Relaxed structures: Ta5Ru

Biaxial strain was applied to Ta5Ru in the (001) plane. Positive strain is tensile. Indices refer to the conventional cell of the ordered crystal (C2/m). On the cubic axes of the simpler crystal in which Ru and Ta aren't told apart, (001) is of the type {310}. The atoms and the rest of the lattice relaxed, so that the only stress is the imposed one.

Ta5Ru (C2/m), relaxed in PBEsol (VASP):
{"group": "C2/m", "cell": {"a": 10.237, "b": 3.231, "c": 6.45, "beta": 108.91}, "sites": [["Ru", "2c", 0, 0, 0.5], ["Ta", "2a", 0, 0, 0], ["Ta", "4i", 0.1632, 0.5, 0.3358], ["Ta", "4i", 0.1643, 0.5, 0.828]]}

Ta5Ru (C2/m), -0.5% biaxial strain in the (001) plane, relaxed in r2SCAN (VASP):
{"group": "C2/m", "cell": {"a": 10.281, "b": 3.231, "c": 6.53, "beta": 108.9}, "sites": [["Ru", "2c", 0, 0, 0.5], ["Ta", "2a", 0, 0, 0], ["Ta", "4i", 0.1623, 0.5, 0.3361], ["Ta", "4i", 0.1645, 0.5, 0.8275]]}

Ta5Ru (C2/m), -0.5% biaxial strain in the (001) plane, relaxed in PBEsol (VASP):
{"group": "C2/m", "cell": {"a": 10.186, "b": 3.215, "c": 6.475, "beta": 108.77}, "sites": [["Ru", "2c", 0, 0, 0.5], ["Ta", "2a", 0, 0, 0], ["Ta", "4i", 0.1632, 0.5, 0.336], ["Ta", "4i", 0.1645, 0.5, 0.828]]}

Ta5Ru (C2/m), -1% biaxial strain in the (001) plane, relaxed in r2SCAN (VASP):
{"group": "C2/m", "cell": {"a": 10.23, "b": 3.214, "c": 6.558, "beta": 108.78}, "sites": [["Ru", "2c", 0, 0, 0.5], ["Ta", "2a", 0, 0, 0], ["Ta", "4i", 0.1623, 0.5, 0.3364], ["Ta", "4i", 0.1647, 0.5, 0.8275]]}

Ta5Ru (C2/m), -1% biaxial strain in the (001) plane, relaxed in PBEsol (VASP):
{"group": "C2/m", "cell": {"a": 10.135, "b": 3.199, "c": 6.502, "beta": 108.63}, "sites": [["Ru", "2c", 0, 0, 0.5], ["Ta", "2a", 0, 0, 0], ["Ta", "4i", 0.1632, 0.5, 0.3363], ["Ta", "4i", 0.1646, 0.5, 0.828]]}

Ta5Ru (C2/m), -1.5% biaxial strain in the (001) plane, relaxed in r2SCAN (VASP):
{"group": "C2/m", "cell": {"a": 10.178, "b": 3.198, "c": 6.587, "beta": 108.65}, "sites": [["Ru", "2c", 0, 0, 0.5], ["Ta", "2a", 0, 0, 0], ["Ta", "4i", 0.1624, 0.5, 0.3368], ["Ta", "4i", 0.1648, 0.5, 0.8275]]}

Ta5Ru (C2/m), -1.5% biaxial strain in the (001) plane, relaxed in PBEsol (VASP):
{"group": "C2/m", "cell": {"a": 10.083, "b": 3.183, "c": 6.53, "beta": 108.48}, "sites": [["Ru", "2c", 0, 0, 0.5], ["Ta", "2a", 0, 0, 0], ["Ta", "4i", 0.1633, 0.5, 0.3366], ["Ta", "4i", 0.1647, 0.5, 0.828]]}

Ta5Ru (C2/m), -1.5% biaxial strain in the (001) plane, other dimensions held, relaxed in r2SCAN (VASP):
{"group": "C2/m", "cell": {"a": 10.178, "b": 3.198, "c": 6.495, "beta": 108.78}, "sites": [["Ru", "2c", 0, 0, 0.5], ["Ta", "2a", 0, 0, 0], ["Ta", "4i", 0.1626, 0.5, 0.3362], ["Ta", "4i", 0.1645, 0.5, 0.8277]]}

Ta5Ru (C2/m), -1.5% biaxial strain in the (001) plane, other dimensions held, relaxed in PBEsol (VASP):
{"group": "C2/m", "cell": {"a": 10.083, "b": 3.183, "c": 6.439, "beta": 108.65}, "sites": [["Ru", "2c", 0, 0, 0.5], ["Ta", "2a", 0, 0, 0], ["Ta", "4i", 0.1635, 0.5, 0.3361], ["Ta", "4i", 0.1645, 0.5, 0.8282]]}
